Relaxed structures: TiNbSb

Films of TiNbSb were cut with (001) or (100) faces. Each has the bulk's composition, and bare surfaces. The in-plane lattice was held at the bulk's, and all atoms relaxed.

The (001) surface of TiNbSb (P4/nmm), 17.6 Å film, relaxed in r2SCAN:
12
Lattice="3.5591 0 0 0 3.5591 0 0 0 29.2254" pbc="T T F"
Nb 0 1.78 6.723
Sb 1.78 0 8.043
Ti 0 1.78 9.411
Ti 1.78 0 10.968
Sb 0 1.78 12.334
Nb 1.78 0 13.897
Nb 0 1.78 15.328
Sb 1.78 0 16.891
Ti 0 1.78 18.258
Ti 1.78 0 19.814
Sb 0 1.78 21.183
Nb 1.78 0 22.503

The (001) surface of TiNbSb (P4/nmm), 17.6 Å film, relaxed in PBEsol:
12
Lattice="3.5175 0 0 0 3.5175 0 0 0 29.2254" pbc="T T F"
Nb 0 1.759 6.738
Sb 1.759 0 8.073
Ti 0 1.759 9.448
Ti 1.759 0 10.967
Sb 0 1.759 12.34
Nb 1.759 0 13.911
Nb 0 1.759 15.315
Sb 1.759 0 16.885
Ti 0 1.759 18.258
Ti 1.759 0 19.777
Sb 0 1.759 21.152
Nb 1.759 0 22.488

The (001) surface of TiNbSb (P4/nmm), 17.6 Å film, relaxed in r2SCAN+SOC:
12
Lattice="3.5587 0 0 0 3.5587 0 0 0 29.2254" pbc="T T F"
Nb 0 1.779 6.721
Sb 1.779 0 8.042
Ti 0 1.779 9.411
Ti 1.779 0 10.967
Sb 0 1.779 12.334
Nb 1.779 0 13.897
Nb 0 1.779 15.329
Sb 1.779 0 16.891
Ti 0 1.779 18.258
Ti 1.779 0 19.814
Sb 0 1.779 21.184
Nb 1.779 0 22.504

The (100) surface of TiNbSb (P4/nmm), 8.8 Å film, relaxed in r2SCAN:
15
Lattice="3.5591 0 0 0 8.8358 0 0 0 20.0353" pbc="T T F"
Sb 1.78 6.671 6.387
Ti 1.78 0.678 6.58
Nb 1.78 3.804 6.668
Sb 0 2.13 8.197
Nb 0 5.1 8.24
Ti 0 8.123 8.231
Ti 1.78 0.786 10.018
Nb 1.78 3.617 10.018
Sb 1.78 6.741 10.018
Sb 0 2.13 11.839
Nb 0 5.1 11.796
Ti 0 8.123 11.804
Nb 1.78 3.804 13.368
Ti 1.78 0.678 13.455
Sb 1.78 6.671 13.648

The (100) surface of TiNbSb (P4/nmm), 8.8 Å film, relaxed in PBEsol:
15
Lattice="3.5175 0 0 0 8.8066 0 0 0 20.0353" pbc="T T F"
Sb 1.759 6.645 6.414
Ti 1.759 0.671 6.613
Nb 1.759 3.791 6.704
Sb 0 2.122 8.217
Ti 0 8.105 8.247
Nb 0 5.086 8.263
Ti 1.759 0.777 10.018
Nb 1.759 3.61 10.018
Sb 1.759 6.718 10.018
Sb 0 2.122 11.818
Nb 0 5.086 11.773
Ti 0 8.105 11.789
Nb 1.759 3.791 13.332
Ti 1.759 0.671 13.422
Sb 1.759 6.645 13.621

The (100) surface of TiNbSb (P4/nmm), 8.8 Å film, relaxed in r2SCAN+SOC:
15
Lattice="3.5587 0 0 0 8.8359 0 0 0 20.0353" pbc="T T F"
Sb 1.779 6.672 6.387
Ti 1.779 0.677 6.581
Nb 1.779 3.803 6.668
Sb 0 2.131 8.196
Nb 0 5.101 8.24
Ti 0 8.124 8.233
Ti 1.779 0.785 10.018
Nb 1.779 3.617 10.018
Sb 1.779 6.74 10.018
Sb 0 2.131 11.839
Nb 0 5.101 11.796
Ti 0 8.124 11.802
Nb 1.779 3.803 13.368
Ti 1.779 0.677 13.454
Sb 1.779 6.672 13.648
